Trigonal AuAg2Sb from first principles

AuAg2Sb was derived from AuAg2In (P3m1; itself made from Ag by substitution) by replacing In by Sb.

Method
Structure relaxed by PBE in the program VASP. Relaxed separately: the machine-learned potential PET-OMat-S.

Computing times, on virtual CPUs of a shared server
Method | k-points | One run
PBE (VASP) | 14×14×4 | 34 s on 1 CPU
r2SCAN (VASP) | 14×14×4 | 2.4 min on 1 CPU
PET-OMat-S | n/a | under 1 s on 1 CPU
One run is the wall time to compute the 4-atom cell from scratch, at fixed geometry with those k-points, plus any analysis of its bands, orbitals and charges, which differs between methods.

A machine-learned potential finds that this structure, once disturbed, distorts and gains at least 65 meV per atom. The plasma energy is the unscreened one, from the bands' slopes on the Fermi surface, which was sampled on a fine grid of its own, and not on the k-mesh. It is not the plasmon's energy, which is shifted by transitions between bands. Among metals that have been measured, Drude fits to optical data mostly come within 10% of such values for simple and noble metals. They are up to about 40% lower for transition metals and their compounds, and lower still for strongly correlated ones. The mean over directions is a root mean square. Spin-orbit coupling can matter with Au: in tests on metals with 5d elements, it lowered the plasma energy by 5% typically and 17% at most. The product ρλ of resistivity and mean free path follows from the Fermi surface alone, which was sampled on a fine grid of its own, and not on the k-mesh. It assumes one mean free path λ for all electrons, and gives neither ρ nor λ by itself. The smaller it is, the less resistivity a thin film's or wire's surfaces add. As a guide to real films it is rough: among metals that have been measured, fits to resistivity against thickness match it for some, and are larger for most, at times tenfold. The mean over directions is a harmonic one. Spin-orbit coupling can matter with Au: in tests on W and Pt, it raised ρλ by 10 to 25%.

Structure
The crystal is trigonal (P3m1). Its primitive cell in POSCAR format:
AuAg2Sb
1.0
3.1335 0 0
-1.5668 2.7137 0
0 0 9.5754
Ag Sb Au
2 1 1
Direct
0.6667 0.3333 0.1086
0 0 0.8743
0 0 0.3777
0.6667 0.3333 0.6394

Properties
Method | Formation energy (eV/atom) | Volume per atom (Å³) | Drude plasma energy (mean over directions), in eV | Resistivity times mean free path, ρλ (mean over directions), in 10⁻¹⁶ Ω m²
PBE | 0.118 | 20.36 | 7.89 | 9.9
PET-OMat-S | 0.109 | 20.34 | n/a | n/a

It has no band gap in PBE.

Stability
At 0 K, PBE finds no imaginary vibration at the zone centre. In PBE it is unstable against its elements.